Relaxed structures: GdNi4In

In GdNi4In, a fraction x of the Ni atoms was replaced by Pd. Every composition used one cell of 6 atoms with 4 of these sites, and the atoms and the lattice relaxed.

GdNi4In (F-43m), spin-polarized, relaxed in PBEsol (our DFT code):
{"group": "F-43m", "cell": {"a": 6.965}, "sites": [["Gd", "4a", 0, 0, 0], ["In", "4c", 0.25, 0.25, 0.25], ["Ni", "16e", 0.124, 0.124, 0.624]]}

GdNi4In (F-43m), spin-polarized, relaxed in r2SCAN (VASP):
{"group": "F-43m", "cell": {"a": 7.015}, "sites": [["Gd", "4a", 0, 0, 0], ["In", "4c", 0.25, 0.25, 0.25], ["Ni", "16e", 0.1238, 0.1238, 0.6238]]}

GdNi3PdIn (R3m), spin-polarized, relaxed in r2SCAN (VASP):
{"group": "R3m", "cell": {"a": 4.993, "c": 12.813}, "sites": [["Gd", "3a", 0, 0, 0.0013], ["In", "3a", 0, 0, 0.2417], ["Ni", "9b", 0.0026, 0.5013, 0.1271], ["Pd", "3a", 0, 0, 0.6258]]}

GdNi2Pd2In (Imm2), spin-polarized, relaxed in r2SCAN (VASP):
{"group": "Imm2", "cell": {"a": 5.031, "b": 5.375, "c": 7.228}, "sites": [["Gd", "2a", 0, 0, 0.0026], ["In", "2b", 0, 0.5, 0.2373], ["Ni", "4c", 0.249, 0, 0.3787], ["Pd", "4d", 0, 0.2488, 0.6263]]}

GdNiPd3In (R3m), spin-polarized, relaxed in r2SCAN (VASP):
{"group": "R3m", "cell": {"a": 5.371, "c": 12.399}, "sites": [["Gd", "3a", 0, 0, 0.0003], ["In", "3a", 0, 0, 0.7449], ["Ni", "3a", 0, 0, 0.3769], ["Pd", "9b", 0.1675, 0.335, 0.2093]]}

GdPd4In (F-43m), spin-polarized, unstable to distortion according to a learned potential, relaxed in r2SCAN (VASP):
{"group": "F-43m", "cell": {"a": 7.575}, "sites": [["Gd", "4a", 0, 0, 0], ["In", "4c", 0.25, 0.25, 0.25], ["Pd", "16e", 0.1245, 0.1245, 0.6245]]}
